Relaxed structures: Ca2Nb2O7

In Ca2Nb2O7, one Ca atom in 8 was replaced by K, Ru or Te. All runs used one cell of 44 atoms, in which the atoms and the lattice relaxed.

Ca2Nb2O7 (Fd-3m), relaxed in HSE06:
{"group": "Fd-3m", "origin": 2, "cell": {"a": 10.413}, "sites": [["Ca", "16d", 0, 0, 0.5], ["Nb", "16c", 0, 0, 0], ["O", "8b", 0.125, 0.125, 0.625], ["O", "48f", 0.0665, 0.375, 0.375]]}

K substituting for Ca in Ca2Nb2O7 (Fd-3m), 1 in 8, spin-polarized, relaxed in HSE06:
{"group": "P2/m", "cell": {"a": 7.375, "b": 7.4, "c": 10.451, "beta": 90.25}, "sites": [["Ca", "1a", 0, 0, 0], ["Ca", "1f", 0, 0.5, 0.5], ["Ca", "1h", 0.5, 0.5, 0.5], ["Ca", "4o", 0.2536, 0.2566, 0.7446], ["K", "1d", 0.5, 0, 0], ["Nb", "1b", 0, 0.5, 0], ["Nb", "1c", 0, 0, 0.5], ["Nb", "1e", 0.5, 0.5, 0], ["Nb", "1g", 0.5, 0, 0.5], ["Nb", "4o", 0.2491, 0.2505, 0.2503], ["O", "2m", 0.231, 0, 0.8625], ["O", "2m", 0.2403, 0, 0.1889], ["O", "2m", 0.2509, 0, 0.5655], ["O", "2n", 0.2458, 0.5, 0.3186], ["O", "2n", 0.2497, 0.5, 0.9326], ["O", "2n", 0.2514, 0.5, 0.623], ["O", "4o", 0.0565, 0.1923, 0.3758], ["O", "4o", 0.0588, 0.309, 0.1242], ["O", "4o", 0.4396, 0.3152, 0.1288], ["O", "4o", 0.4423, 0.1914, 0.3751]]}

K substituting for Ca in Ca2Nb2O7 (Fd-3m), 1 in 8, spin-polarized, relaxed in PBEsol:
{"group": "P2/m", "cell": {"a": 7.37, "b": 7.389, "c": 10.439, "beta": 90.19}, "sites": [["Ca", "1a", 0, 0, 0], ["Ca", "1f", 0, 0.5, 0.5], ["Ca", "1h", 0.5, 0.5, 0.5], ["Ca", "4o", 0.2499, 0.2538, 0.7457], ["K", "1d", 0.5, 0, 0], ["Nb", "1b", 0, 0.5, 0], ["Nb", "1c", 0, 0, 0.5], ["Nb", "1e", 0.5, 0.5, 0], ["Nb", "1g", 0.5, 0, 0.5], ["Nb", "4o", 0.2495, 0.2507, 0.2506], ["O", "2m", 0.2284, 0, 0.8618], ["O", "2m", 0.241, 0, 0.1889], ["O", "2m", 0.2506, 0, 0.5665], ["O", "2n", 0.2464, 0.5, 0.3212], ["O", "2n", 0.2496, 0.5, 0.9314], ["O", "2n", 0.2505, 0.5, 0.6233], ["O", "4o", 0.0548, 0.194, 0.3758], ["O", "4o", 0.0581, 0.3082, 0.1246], ["O", "4o", 0.4404, 0.3142, 0.1288], ["O", "4o", 0.4438, 0.193, 0.3753]]}

K substituting for Ca in Ca2Nb2O7 (Fd-3m), 1 in 8, spin-polarized, relaxed in r2SCAN:
{"group": "P2/m", "cell": {"a": 7.391, "b": 7.416, "c": 10.473, "beta": 90.25}, "sites": [["Ca", "1a", 0, 0, 0], ["Ca", "1f", 0, 0.5, 0.5], ["Ca", "1h", 0.5, 0.5, 0.5], ["Ca", "4o", 0.252, 0.256, 0.7448], ["K", "1d", 0.5, 0, 0], ["Nb", "1b", 0, 0.5, 0], ["Nb", "1c", 0, 0, 0.5], ["Nb", "1e", 0.5, 0.5, 0], ["Nb", "1g", 0.5, 0, 0.5], ["Nb", "4o", 0.2492, 0.2506, 0.2504], ["O", "2m", 0.2307, 0, 0.8624], ["O", "2m", 0.2402, 0, 0.1882], ["O", "2m", 0.2508, 0, 0.5665], ["O", "2n", 0.2459, 0.5, 0.3199], ["O", "2n", 0.2496, 0.5, 0.9317], ["O", "2n", 0.2512, 0.5, 0.623], ["O", "4o", 0.0553, 0.1934, 0.3757], ["O", "4o", 0.0578, 0.3081, 0.1244], ["O", "4o", 0.4405, 0.3144, 0.1288], ["O", "4o", 0.4431, 0.1925, 0.3752]]}

Ru substituting for Ca in Ca2Nb2O7 (Fd-3m), 1 in 8, spin-polarized, relaxed in HSE06:
{"group": "P2/m", "cell": {"a": 7.34, "b": 7.378, "c": 10.422, "beta": 90.81}, "sites": [["Ca", "1a", 0, 0, 0], ["Ca", "1f", 0, 0.5, 0.5], ["Ca", "1h", 0.5, 0.5, 0.5], ["Ca", "4o", 0.2593, 0.2531, 0.7512], ["Nb", "1b", 0, 0.5, 0], ["Nb", "1c", 0, 0, 0.5], ["Nb", "1e", 0.5, 0.5, 0], ["Nb", "1g", 0.5, 0, 0.5], ["Nb", "4o", 0.2463, 0.2507, 0.2512], ["O", "2m", 0.2295, 0, 0.193], ["O", "2m", 0.252, 0, 0.569], ["O", "2m", 0.2716, 0, 0.8896], ["O", "2n", 0.2439, 0.5, 0.3202], ["O", "2n", 0.2497, 0.5, 0.9327], ["O", "2n", 0.2541, 0.5, 0.6282], ["O", "4o", 0.0535, 0.307, 0.1244], ["O", "4o", 0.0545, 0.1931, 0.3763], ["O", "4o", 0.437, 0.3142, 0.1287], ["O", "4o", 0.441, 0.1918, 0.3754], ["Ru", "1d", 0.5, 0, 0]]}

Ru substituting for Ca in Ca2Nb2O7 (Fd-3m), 1 in 8, spin-polarized, relaxed in PBEsol:
{"group": "P2/m", "cell": {"a": 7.329, "b": 7.364, "c": 10.4, "beta": 90.87}, "sites": [["Ca", "1a", 0, 0, 0], ["Ca", "1f", 0, 0.5, 0.5], ["Ca", "1h", 0.5, 0.5, 0.5], ["Ca", "4o", 0.2611, 0.2542, 0.7513], ["Nb", "1b", 0, 0.5, 0], ["Nb", "1c", 0, 0, 0.5], ["Nb", "1e", 0.5, 0.5, 0], ["Nb", "1g", 0.5, 0, 0.5], ["Nb", "4o", 0.246, 0.2506, 0.251], ["O", "2m", 0.2274, 0, 0.1918], ["O", "2m", 0.2522, 0, 0.5709], ["O", "2m", 0.2747, 0, 0.8926], ["O", "2n", 0.2459, 0.5, 0.3211], ["O", "2n", 0.2495, 0.5, 0.9307], ["O", "2n", 0.2544, 0.5, 0.6286], ["O", "4o", 0.051, 0.3051, 0.1243], ["O", "4o", 0.0529, 0.1948, 0.3763], ["O", "4o", 0.4385, 0.3086, 0.1267], ["O", "4o", 0.4428, 0.1934, 0.3753], ["Ru", "1d", 0.5, 0, 0]]}

Ru substituting for Ca in Ca2Nb2O7 (Fd-3m), 1 in 8, spin-polarized, relaxed in r2SCAN:
{"group": "P2/m", "cell": {"a": 7.356, "b": 7.391, "c": 10.44, "beta": 90.82}, "sites": [["Ca", "1a", 0, 0, 0], ["Ca", "1f", 0, 0.5, 0.5], ["Ca", "1h", 0.5, 0.5, 0.5], ["Ca", "4o", 0.2592, 0.2532, 0.7512], ["Nb", "1b", 0, 0.5, 0], ["Nb", "1c", 0, 0, 0.5], ["Nb", "1e", 0.5, 0.5, 0], ["Nb", "1g", 0.5, 0, 0.5], ["Nb", "4o", 0.2463, 0.2506, 0.2511], ["O", "2m", 0.2293, 0, 0.1917], ["O", "2m", 0.252, 0, 0.5703], ["O", "2m", 0.2724, 0, 0.8906], ["O", "2n", 0.245, 0.5, 0.3208], ["O", "2n", 0.2496, 0.5, 0.9315], ["O", "2n", 0.254, 0.5, 0.6283], ["O", "4o", 0.0519, 0.3057, 0.1244], ["O", "4o", 0.0535, 0.1942, 0.3763], ["O", "4o", 0.4382, 0.3112, 0.1278], ["O", "4o", 0.4421, 0.1929, 0.3754], ["Ru", "1d", 0.5, 0, 0]]}

Te substituting for Ca in Ca2Nb2O7 (Fd-3m), 1 in 8, spin-polarized, relaxed in HSE06:
{"group": "P2/m", "cell": {"a": 7.349, "b": 7.426, "c": 10.454, "beta": 90.83}, "sites": [["Ca", "1a", 0, 0, 0], ["Ca", "1f", 0, 0.5, 0.5], ["Ca", "1h", 0.5, 0.5, 0.5], ["Ca", "4o", 0.2559, 0.2545, 0.7475], ["Nb", "1b", 0, 0.5, 0], ["Nb", "1c", 0, 0, 0.5], ["Nb", "1e", 0.5, 0.5, 0], ["Nb", "1g", 0.5, 0, 0.5], ["Nb", "4o", 0.246, 0.2517, 0.2523], ["O", "2m", 0.2333, 0, 0.1938], ["O", "2m", 0.2519, 0, 0.5674], ["O", "2m", 0.2598, 0, 0.8799], ["O", "2n", 0.2424, 0.5, 0.3216], ["O", "2n", 0.2494, 0.5, 0.933], ["O", "2n", 0.2535, 0.5, 0.6265], ["O", "4o", 0.0534, 0.1925, 0.3763], ["O", "4o", 0.0554, 0.308, 0.1242], ["O", "4o", 0.4362, 0.3202, 0.1317], ["O", "4o", 0.441, 0.1912, 0.3758], ["Te", "1d", 0.5, 0, 0]]}

Te substituting for Ca in Ca2Nb2O7 (Fd-3m), 1 in 8, spin-polarized, relaxed in PBEsol:
{"group": "P2/m", "cell": {"a": 7.342, "b": 7.409, "c": 10.434, "beta": 90.78}, "sites": [["Ca", "1a", 0, 0, 0], ["Ca", "1f", 0, 0.5, 0.5], ["Ca", "1h", 0.5, 0.5, 0.5], ["Ca", "4o", 0.256, 0.255, 0.7477], ["Nb", "1b", 0, 0.5, 0], ["Nb", "1c", 0, 0, 0.5], ["Nb", "1e", 0.5, 0.5, 0], ["Nb", "1g", 0.5, 0, 0.5], ["Nb", "4o", 0.2461, 0.2514, 0.2523], ["O", "2m", 0.2386, 0, 0.1897], ["O", "2m", 0.2517, 0, 0.5687], ["O", "2m", 0.259, 0, 0.8798], ["O", "2n", 0.2462, 0.5, 0.3218], ["O", "2n", 0.2491, 0.5, 0.931], ["O", "2n", 0.253, 0.5, 0.6263], ["O", "4o", 0.0519, 0.1936, 0.3757], ["O", "4o", 0.054, 0.3062, 0.1242], ["O", "4o", 0.4383, 0.3141, 0.1289], ["O", "4o", 0.4429, 0.1928, 0.3756], ["Te", "1d", 0.5, 0, 0]]}

Te substituting for Ca in Ca2Nb2O7 (Fd-3m), 1 in 8, spin-polarized, relaxed in r2SCAN:
{"group": "P2/m", "cell": {"a": 7.365, "b": 7.443, "c": 10.476, "beta": 90.86}, "sites": [["Ca", "1a", 0, 0, 0], ["Ca", "1f", 0, 0.5, 0.5], ["Ca", "1h", 0.5, 0.5, 0.5], ["Ca", "4o", 0.2558, 0.2547, 0.7475], ["Nb", "1b", 0, 0.5, 0], ["Nb", "1c", 0, 0, 0.5], ["Nb", "1e", 0.5, 0.5, 0], ["Nb", "1g", 0.5, 0, 0.5], ["Nb", "4o", 0.2458, 0.2517, 0.2526], ["O", "2m", 0.2339, 0, 0.1929], ["O", "2m", 0.2519, 0, 0.5684], ["O", "2m", 0.2589, 0, 0.8795], ["O", "2n", 0.2433, 0.5, 0.3227], ["O", "2n", 0.2492, 0.5, 0.9317], ["O", "2n", 0.2534, 0.5, 0.6265], ["O", "4o", 0.0519, 0.1936, 0.3762], ["O", "4o", 0.0543, 0.3069, 0.1242], ["O", "4o", 0.4371, 0.3187, 0.1313], ["O", "4o", 0.4422, 0.1923, 0.3758], ["Te", "1d", 0.5, 0, 0]]}
